Relaxed structures: Sn5Si7

In Sn5Si7, every Sn atom was replaced by C or Ge. Each began in the structure of Sn5Si7, and the atoms and the lattice relaxed within its symmetry.

Sn5Si7 (Cm), relaxed in PBEsol (VASP):
{"group": "Cm", "cell": {"a": 21.618, "b": 4.137, "c": 7.241, "beta": 109.29}, "sites": [["Si", "2a", 0.0421, 0, 0.6852], ["Si", "2a", 0.0502, 0.5, 0.2361], ["Si", "2a", 0.0841, 0, 0.4171], ["Si", "2a", 0.1993, 0, 0.5196], ["Si", "2a", 0.2099, 0.5, 0.0597], ["Si", "2a", 0.2399, 0, 0.2487], ["Si", "2a", 0.4259, 0.5, 0.579], ["Sn", "2a", 0.0823, 0.5, 0.9145], ["Sn", "2a", 0.2433, 0.5, 0.7398], ["Sn", "2a", 0.368, 0, 0.3892], ["Sn", "2a", 0.3796, 0.5, 0.8553], ["Sn", "2a", 0.4254, 0, 0.1059]]}

Sn5Si7 (Cm), relaxed in r2SCAN (GPAW):
{"group": "Cm", "cell": {"a": 21.691, "b": 4.164, "c": 7.248, "beta": 109.28}, "sites": [["Si", "2a", 0.0415, 0, 0.6866], ["Si", "2a", 0.0492, 0.5, 0.2347], ["Si", "2a", 0.084, 0, 0.4172], ["Si", "2a", 0.1994, 0, 0.5208], ["Si", "2a", 0.2098, 0.5, 0.0593], ["Si", "2a", 0.2409, 0, 0.25], ["Si", "2a", 0.4252, 0.5, 0.5793], ["Sn", "2a", 0.0825, 0.5, 0.9148], ["Sn", "2a", 0.2437, 0.5, 0.74], ["Sn", "2a", 0.3692, 0, 0.3886], ["Sn", "2a", 0.3797, 0.5, 0.8572], ["Sn", "2a", 0.4247, 0, 0.1016]]}

Sn5Si7 (Cm), relaxed in PBE (SIESTA):
{"group": "Cm", "cell": {"a": 21.975, "b": 4.216, "c": 7.358, "beta": 109.28}, "sites": [["Si", "2a", 0.0742, 0, 0.4205], ["Si", "2a", 0.2599, 0.5, 0.7508], ["Si", "2a", 0.29, 0, 0.9396], ["Si", "2a", 0.3009, 0.5, 0.4805], ["Si", "2a", 0.4161, 0.5, 0.5831], ["Si", "2a", 0.4499, 0, 0.7638], ["Si", "2a", 0.4582, 0.5, 0.3141], ["Sn", "2a", 0.0746, 0.5, 0.8961], ["Sn", "2a", 0.1205, 0, 0.1444], ["Sn", "2a", 0.1313, 0.5, 0.6112], ["Sn", "2a", 0.257, 0, 0.2607], ["Sn", "2a", 0.4175, 0, 0.0851]]}

C5Si7 (Cm), unstable to distortion according to a learned potential, relaxed in PBEsol (VASP):
{"group": "Cm", "cell": {"a": 16.856, "b": 2.939, "c": 6.478, "beta": 111.72}, "sites": [["C", "2a", 0.0603, 0.5, 0.1721], ["C", "2a", 0.3061, 0.5, 0.8555], ["C", "2a", 0.3723, 0.5, 0.7811], ["C", "2a", 0.377, 0, 0.4704], ["C", "2a", 0.4056, 0, 0.721], ["Si", "2a", 0.0214, 0, 0.2811], ["Si", "2a", 0.0301, 0.5, 0.8611], ["Si", "2a", 0.105, 0, 0.682], ["Si", "2a", 0.1708, 0.5, 0.4091], ["Si", "2a", 0.254, 0, 0.9196], ["Si", "2a", 0.2578, 0, 0.287], ["Si", "2a", 0.3898, 0.5, 0.31]]}

C5Si7 (Cm), unstable to distortion according to a learned potential, relaxed in PBE (SIESTA):
{"group": "Cm", "cell": {"a": 17.046, "b": 2.98, "c": 6.541, "beta": 111.45}, "sites": [["C", "2a", 0.0602, 0.5, 0.1729], ["C", "2a", 0.3058, 0.5, 0.858], ["C", "2a", 0.3718, 0.5, 0.7803], ["C", "2a", 0.3769, 0, 0.4686], ["C", "2a", 0.4055, 0, 0.7204], ["Si", "2a", 0.0222, 0, 0.2838], ["Si", "2a", 0.0298, 0.5, 0.861], ["Si", "2a", 0.1048, 0, 0.6835], ["Si", "2a", 0.1712, 0.5, 0.4061], ["Si", "2a", 0.2533, 0, 0.919], ["Si", "2a", 0.2582, 0, 0.286], ["Si", "2a", 0.3904, 0.5, 0.3105]]}

Ge5Si7 (Cm), relaxed in PBEsol (VASP):
{"group": "Cm", "cell": {"a": 20.277, "b": 3.912, "c": 6.759, "beta": 109.41}, "sites": [["Ge", "2a", 0.0832, 0.5, 0.2501], ["Ge", "2a", 0.2483, 0.5, 0.7499], ["Ge", "2a", 0.3739, 0, 0.3685], ["Ge", "2a", 0.3762, 0.5, 0.881], ["Ge", "2a", 0.4185, 0, 0.7499], ["Si", "2a", 0.0416, 0, 0.3791], ["Si", "2a", 0.0434, 0.5, 0.8725], ["Si", "2a", 0.0833, 0, 0.75], ["Si", "2a", 0.2063, 0, 0.8761], ["Si", "2a", 0.2089, 0.5, 0.3724], ["Si", "2a", 0.248, 0, 0.2467], ["Si", "2a", 0.4185, 0.5, 0.2538]]}

Ge5Si7 (Cm), relaxed in r2SCAN (GPAW):
{"group": "Cm", "cell": {"a": 20.336, "b": 3.92, "c": 6.779, "beta": 109.43}, "sites": [["Ge", "2a", 0.0832, 0.5, 0.2501], ["Ge", "2a", 0.2484, 0.5, 0.7499], ["Ge", "2a", 0.374, 0, 0.369], ["Ge", "2a", 0.3761, 0.5, 0.8807], ["Ge", "2a", 0.4184, 0, 0.75], ["Si", "2a", 0.0415, 0, 0.3791], ["Si", "2a", 0.0433, 0.5, 0.8723], ["Si", "2a", 0.0833, 0, 0.75], ["Si", "2a", 0.2063, 0, 0.8762], ["Si", "2a", 0.2089, 0.5, 0.3724], ["Si", "2a", 0.248, 0, 0.2468], ["Si", "2a", 0.4185, 0.5, 0.2536]]}

Ge5Si7 (Cm), relaxed in PBE (SIESTA):
{"group": "Cm", "cell": {"a": 20.626, "b": 3.977, "c": 6.875, "beta": 109.44}, "sites": [["Ge", "2a", 0.0832, 0.5, 0.25], ["Ge", "2a", 0.248, 0.5, 0.75], ["Ge", "2a", 0.3736, 0, 0.3672], ["Ge", "2a", 0.3764, 0.5, 0.8823], ["Ge", "2a", 0.419, 0, 0.7497], ["Si", "2a", 0.0415, 0, 0.3803], ["Si", "2a", 0.0438, 0.5, 0.8717], ["Si", "2a", 0.0833, 0, 0.75], ["Si", "2a", 0.2058, 0, 0.8765], ["Si", "2a", 0.209, 0.5, 0.3717], ["Si", "2a", 0.2475, 0, 0.2459], ["Si", "2a", 0.419, 0.5, 0.2546]]}

Ge5Si7 (P1), held on the lattice of Sn5Si7, relaxed in PBEsol (VASP):
12
Lattice="-0.0001 -4.1381 0.0002 -2.4311 -0.0005 6.8232 -8.4074 2.0692 -6.7873" pbc="T T T"
Ge -7.211 0 -5.088
Si -8.434 -2.069 -4.201
Si -8.424 -2.069 -1.678
Ge -4.854 -0.001 -1.689
Si -6.078 -2.07 -0.823
Si -9.589 0 -0.84
Ge -2.39 0.002 -0.796
Si -6.062 -2.07 1.694
Si -2.377 -0.001 1.734
Ge -3.619 -2.07 2.531
Si -7.219 -0.001 2.556
Ge -3.585 -2.067 5.13

Ge5Si7 (P1), held on the lattice of Sn5Si7, relaxed in PBE (SIESTA):
12
Lattice="0.0002 -4.2154 -0.0003 -2.4698 0.0006 6.9319 -8.5497 2.1075 -6.8981" pbc="T T T"
Ge -7.333 0 -5.17
Si -8.579 -2.108 -4.263
Si -8.566 -2.107 -1.707
Ge -4.946 0 -1.716
Si -9.739 0 -0.861
Si -6.194 -2.108 -0.837
Ge -2.425 0 -0.802
Si -6.171 -2.107 1.713
Si -2.407 0 1.766
Ge -3.677 -2.107 2.562
Si -7.336 0.001 2.588
Ge -3.635 -2.107 5.213
